Relaxed structures: BaCu3O4

In BaCu3O4, one Cu atom in 12 (site 2 of 2) was replaced by Mn, Sn or Te. All runs used one cell of 32 atoms, in which the atoms and the lattice relaxed.

Mn substituting for Cu (site 2 of 2) in BaCu3O4 (Cmmm), 1 in 12, spin-polarized, relaxed in r2SCAN:
32
Lattice="-5.5139 0 -3.9249 5.5139 0 -3.9249 0 -11.0689 3.9249" pbc="T T T"
Cu -0.023 -2.741 -5.887
O -1.416 -1.419 -5.887
O 1.436 -1.429 -5.887
Ba 0 -11.033 -3.925
Cu 2.757 -11.033 -1.962
O -1.412 -9.65 -1.962
O 1.404 -9.646 -1.962
Cu -2.757 -8.282 -1.962
Cu -0.005 -8.321 -1.962
Cu 2.757 -8.291 -1.962
O -4.168 -6.958 -1.962
O -1.346 -6.958 -1.962
O 1.354 -6.971 -1.962
O 4.16 -6.971 -1.962
Cu -5.507 -5.539 -1.962
Cu -0.006 -5.539 -1.962
O -4.123 -4.063 -1.962
O -1.391 -4.063 -1.962
O 1.343 -4.121 -1.962
O 4.171 -4.121 -1.962
Mn -2.757 -2.771 -1.962
Cu 2.757 -2.8 -1.962
Cu 0.023 -2.741 -1.962
O -1.436 -1.429 -1.962
O 1.416 -1.419 -1.962
Ba 0 -11.033 0
Ba -2.757 -5.607 0.023
Ba 2.757 -5.607 -0.023
Cu 2.757 -11.068 1.962
O 1.412 -9.65 1.962
O -1.404 -9.646 1.962
Cu 0.005 -8.321 1.962

Mn substituting for Cu (site 2 of 2) in BaCu3O4 (Cmmm), 1 in 12, spin-polarized, relaxed in PBEsol (doubtful):
32
Lattice="-5.4779 0 -3.9063 5.4779 0 -3.9063 0 -11.0013 3.9063" pbc="T T T"
Cu -0.009 -2.727 -5.859
O -1.402 -1.408 -5.859
O 1.433 -1.43 -5.859
Ba 0 -10.974 -3.906
Ba 2.739 -5.571 -3.876
Cu -2.739 -10.998 -1.953
Cu 2.739 -10.964 -1.953
O -1.401 -9.578 -1.953
O 1.375 -9.589 -1.953
Cu 0.001 -8.272 -1.953
Cu -2.739 -8.229 -1.953
Cu 2.739 -8.231 -1.953
O -4.122 -6.928 -1.953
O -1.356 -6.928 -1.953
O 1.327 -6.903 -1.953
O 4.151 -6.903 -1.953
Cu -5.462 -5.496 -1.953
Cu -0.016 -5.496 -1.953
O -4.09 -4.064 -1.953
O -1.388 -4.064 -1.953
O 1.357 -4.09 -1.953
O 4.121 -4.09 -1.953
Mn -2.739 -2.771 -1.953
Cu 2.739 -2.775 -1.953
Cu 0.009 -2.727 -1.953
O -1.433 -1.43 -1.953
O 1.402 -1.408 -1.953
Ba 0 -10.974 0
Ba 2.739 -5.571 -0.03
O -1.375 -9.589 1.953
O 1.401 -9.578 1.953
Cu -0.001 -8.272 1.953

Sn substituting for Cu (site 2 of 2) in BaCu3O4 (Cmmm), 1 in 12, spin-polarized, relaxed in r2SCAN (doubtful):
32
Lattice="-5.5225 -0.0481 -4.0074 5.5225 -0.0481 -4.0074 0 -10.9605 3.8699" pbc="T T T"
O -1.426 -1.458 -5.961
O 1.399 -1.454 -5.952
Cu -0.037 -2.786 -5.921
Cu -2.775 -0.071 -5.931
Ba -0.043 -11.029 -4.084
Ba 2.748 -5.422 -4.092
Sn -2.775 -2.751 -2.907
Cu 2.748 -8.246 -2.188
O 1.317 -6.938 -2.151
O 4.179 -6.938 -2.151
O 1.408 -9.611 -2.11
Cu -0.019 -8.309 -2.096
O -4.191 -6.941 -2.074
O -1.358 -6.941 -2.074
Cu -0.012 -5.532 -2.081
Cu 2.748 -11.006 -2.045
O -1.438 -9.623 -2.046
Cu -2.775 -8.249 -2.007
O -4.236 -4.117 -1.974
O -1.313 -4.117 -1.974
O 1.328 -4.131 -2.021
O 4.168 -4.131 -2.021
O 1.399 -1.41 -1.954
Cu 2.748 -2.811 -1.899
Cu 0.011 -2.738 -1.914
O -1.426 -1.406 -1.945
Ba 2.748 -5.731 -0.152
Ba 0.016 -10.981 -0.076
O -1.435 -9.563 1.897
Cu -0.007 -8.261 1.911
Cu -0.014 -5.483 1.926
O 1.411 -9.575 1.962

Sn substituting for Cu (site 2 of 2) in BaCu3O4 (Cmmm), 1 in 12, spin-polarized, relaxed in PBEsol (doubtful):
32
Lattice="-5.4884 -0.0451 -3.9568 5.4884 -0.0451 -3.9568 0 -10.943 3.8292" pbc="T T T"
Cu -0.024 -2.779 -5.853
O 1.369 -1.453 -5.919
O -1.405 -1.47 -5.824
Cu -2.757 -0.07 -5.804
Ba -0.075 -10.996 -4.022
Ba 2.731 -5.393 -4.042
Sn -2.757 -2.73 -2.93
Cu 2.731 -8.222 -2.195
O 1.382 -9.573 -2.108
Cu -0.017 -8.291 -2.059
O 1.303 -6.918 -2.132
O 4.159 -6.918 -2.132
Cu -0.009 -5.523 -2.058
Cu 2.731 -10.979 -2.046
O -1.417 -9.587 -1.988
O -4.148 -6.941 -2.018
O -1.367 -6.941 -2.018
O -4.213 -4.126 -1.998
O -1.302 -4.126 -1.998
O 1.337 -4.114 -1.965
O 4.125 -4.114 -1.965
O -1.396 -1.408 -1.963
Cu -2.757 -8.237 -1.944
Cu -0.002 -2.734 -1.896
O 1.379 -1.425 -1.867
Cu 2.731 -2.807 -1.803
Ba 0.048 -10.95 -0.065
Ba 2.731 -5.742 -0.136
O -1.409 -9.528 1.849
Cu -0.01 -8.246 1.898
Cu -0.018 -5.478 1.899
O 1.39 -9.542 1.969

Te substituting for Cu (site 2 of 2) in BaCu3O4 (Cmmm), 1 in 12, spin-polarized, relaxed in r2SCAN:
32
Lattice="-5.5384 -0.05 -3.9478 5.5384 -0.05 -3.9478 0 -11.093 3.8078" pbc="T T T"
O 1.464 -1.54 -5.977
Cu -0.066 -2.847 -5.842
O -1.43 -1.493 -5.794
Ba -0.083 -11.104 -4.031
Ba 2.763 -5.608 -4.02
Te -2.775 -2.806 -2.767
Cu 2.763 -8.41 -2.194
O 1.379 -7.081 -2.152
O 4.148 -7.081 -2.152
Cu 2.763 -11.096 -2.114
O 1.374 -9.74 -2.122
Cu -0.019 -8.39 -2.08
Cu 0.01 -5.617 -2.074
Cu -2.775 -11.154 -1.967
O -1.426 -9.721 -2.004
Cu -2.775 -8.347 -1.97
O -4.198 -7.005 -2.046
O -1.352 -7.005 -2.046
O 1.353 -4.211 -1.97
O 4.173 -4.211 -1.97
O -4.11 -4.068 -2.021
O -1.44 -4.068 -2.021
O -1.476 -1.49 -2.029
Cu 0.054 -2.797 -1.894
Cu 2.763 -2.85 -1.946
O 1.419 -1.442 -1.847
Ba 2.763 -5.884 -0.191
Ba 0.071 -11.054 -0.084
O -1.386 -9.69 1.826
O 1.415 -9.671 1.944
Cu 0.007 -8.34 1.868
Cu -0.022 -5.567 1.873

Te substituting for Cu (site 2 of 2) in BaCu3O4 (Cmmm), 1 in 12, spin-polarized, relaxed in PBEsol (doubtful):
32
Lattice="-5.5078 -0.0572 -3.9217 5.5078 -0.0572 -3.9217 0 -10.9987 3.7614" pbc="T T T"
O 1.445 -1.54 -5.959
Cu -0.065 -2.837 -5.799
O -1.411 -1.476 -5.706
Ba -0.107 -11.027 -4.014
Ba 2.748 -5.549 -4.01
Te -2.76 -2.794 -2.815
Cu 2.748 -8.34 -2.234
O 1.35 -7.011 -2.171
O 4.146 -7.011 -2.171
O 1.353 -9.677 -2.144
Cu -0.017 -8.336 -2.081
Cu 0.002 -5.566 -2.088
O -1.417 -9.64 -1.982
O -4.17 -6.955 -2.038
O -1.349 -6.955 -2.038
O 1.36 -4.192 -1.957
O 4.137 -4.192 -1.957
O -4.104 -4.067 -2.043
O -1.416 -4.067 -2.043
O -1.457 -1.483 -2.037
Cu -2.76 -11.069 -1.92
Cu -2.76 -8.272 -1.946
Cu 0.053 -2.78 -1.878
Cu 2.748 -2.826 -1.902
O 1.399 -1.419 -1.784
Ba 2.748 -5.868 -0.215
Ba 0.095 -10.969 -0.092
Cu -2.76 -10.962 1.764
O -1.365 -9.62 1.777
Cu 0.005 -8.279 1.841
Cu -0.014 -5.509 1.834
O 1.405 -9.583 1.94
